Relaxed structures: LaCuOSe

Films of LaCuOSe with (100) faces were cut to different thicknesses. Each has the bulk's composition, and bare surfaces. The in-plane lattice was held at the bulk's, and all atoms relaxed.

The (100) surface of LaCuOSe (P4/nmm), 4.1 Å film, relaxed in PBE (Quantum ESPRESSO):
8
Lattice="4.0761 0 0 0 8.8407 0 0 0 15.0375" pbc="T T F"
Se 2.038 5.508 5.989
O 0 0.56 6.678
Cu 0 4.468 6.82
La 2.038 1.464 7.323
La 0 7.376 7.714
Cu 2.038 4.372 8.217
O 2.038 8.281 8.359
Se 0 3.332 9.049

The (100) surface of LaCuOSe (P4/nmm), 6.1 Å film, relaxed in PBE (Quantum ESPRESSO):
12
Lattice="4.0761 0 0 0 8.8407 0 0 0 17.0749" pbc="T T F"
Se 2.038 5.671 6.302
O 0 0.158 6.506
La 2.038 1.143 6.622
Cu 0 4.603 7.007
Se 0 2.699 8.537
Cu 2.038 4.856 8.537
La 0 7.511 8.537
O 2.038 8.717 8.537
Cu 0 4.603 10.068
La 2.038 1.143 10.453
O 0 0.158 10.569
Se 2.038 5.671 10.773

The (100) surface of LaCuOSe (P4/nmm), 8.1 Å film, relaxed in PBE (Quantum ESPRESSO):
16
Lattice="4.0761 0 0 0 8.8407 0 0 0 19.1124" pbc="T T F"
Se 2.038 5.72 6.419
O 0 0.385 6.466
La 2.038 1.41 6.698
Cu 0 4.671 7.069
La 0 7.677 8.325
O 2.038 0.047 8.503
Se 0 2.798 8.643
Cu 2.038 4.494 8.618
Cu 0 4.347 10.494
Se 2.038 6.043 10.469
O 0 8.793 10.609
La 2.038 1.163 10.788
Cu 2.038 4.17 12.044
La 0 7.431 12.414
O 2.038 8.456 12.647
Se 0 3.121 12.693
